Relaxed structures: Ba2GaO3Br

In Ba2GaO3Br at 9 GPa, every Ba atom was replaced by Ca, Sr or Pb. Each began in the structure of Ba2GaO3Br, and the atoms and the lattice relaxed at 9 GPa within its symmetry.

Ba2GaO3Br (P4/nmm), at 9 GPa, relaxed in r2SCAN (VASP):
{"group": "P4/nmm", "origin": 2, "cell": {"a": 3.952, "c": 15.072}, "sites": [["Ba", "2c", 0.25, 0.25, 0.6588], ["Ba", "2c", 0.25, 0.25, 0.9077], ["Br", "2c", 0.25, 0.25, 0.4319], ["Ga", "2c", 0.25, 0.25, 0.2028], ["O", "2c", 0.25, 0.25, 0.0791], ["O", "4f", 0.25, 0.75, 0.2252]]}

Ca2GaO3Br (P4/nmm), at 9 GPa, relaxed in r2SCAN (VASP):
{"group": "P4/nmm", "origin": 2, "cell": {"a": 3.733, "c": 13.834}, "sites": [["Br", "2c", 0.25, 0.25, 0.4226], ["Ca", "2c", 0.25, 0.25, 0.6681], ["Ca", "2c", 0.25, 0.25, 0.909], ["Ga", "2c", 0.25, 0.25, 0.2011], ["O", "2c", 0.25, 0.25, 0.0672], ["O", "4f", 0.25, 0.75, 0.2265]]}

Ca2GaO3Br (P4/nmm), at 9 GPa, relaxed in PBEsol (VASP):
{"group": "P4/nmm", "origin": 2, "cell": {"a": 3.722, "c": 13.617}, "sites": [["Br", "2c", 0.25, 0.25, 0.4249], ["Ca", "2c", 0.25, 0.25, 0.6654], ["Ca", "2c", 0.25, 0.25, 0.9082], ["Ga", "2c", 0.25, 0.25, 0.2027], ["O", "2c", 0.25, 0.25, 0.0669], ["O", "4f", 0.25, 0.75, 0.2288]]}

Sr2GaO3Br (P4/nmm), at 9 GPa, relaxed in r2SCAN (VASP):
{"group": "P4/nmm", "origin": 2, "cell": {"a": 3.832, "c": 14.36}, "sites": [["Br", "2c", 0.25, 0.25, 0.4271], ["Ga", "2c", 0.25, 0.25, 0.2027], ["O", "2c", 0.25, 0.25, 0.073], ["O", "4f", 0.25, 0.75, 0.2268], ["Sr", "2c", 0.25, 0.25, 0.6621], ["Sr", "2c", 0.25, 0.25, 0.9072]]}

Sr2GaO3Br (P4/nmm), at 9 GPa, relaxed in PBEsol (VASP):
{"group": "P4/nmm", "origin": 2, "cell": {"a": 3.816, "c": 14.169}, "sites": [["Br", "2c", 0.25, 0.25, 0.4285], ["Ga", "2c", 0.25, 0.25, 0.2039], ["O", "2c", 0.25, 0.25, 0.0727], ["O", "4f", 0.25, 0.75, 0.2285], ["Sr", "2c", 0.25, 0.25, 0.6601], ["Sr", "2c", 0.25, 0.25, 0.9064]]}

Pb2GaO3Br (P4/nmm), at 9 GPa, relaxed in r2SCAN (VASP):
{"group": "P4/nmm", "origin": 2, "cell": {"a": 3.853, "c": 14.554}, "sites": [["Br", "2c", 0.25, 0.25, 0.426], ["Ga", "2c", 0.25, 0.25, 0.2045], ["O", "2c", 0.25, 0.25, 0.075], ["O", "4f", 0.25, 0.75, 0.2269], ["Pb", "2c", 0.25, 0.25, 0.6612], ["Pb", "2c", 0.25, 0.25, 0.9109]]}

Pb2GaO3Br (P4/nmm), at 9 GPa, relaxed in PBEsol (VASP):
{"group": "P4/nmm", "origin": 2, "cell": {"a": 3.839, "c": 14.326}, "sites": [["Br", "2c", 0.25, 0.25, 0.4276], ["Ga", "2c", 0.25, 0.25, 0.2068], ["O", "2c", 0.25, 0.25, 0.0753], ["O", "4f", 0.25, 0.75, 0.2294], ["Pb", "2c", 0.25, 0.25, 0.6582], ["Pb", "2c", 0.25, 0.25, 0.9098]]}
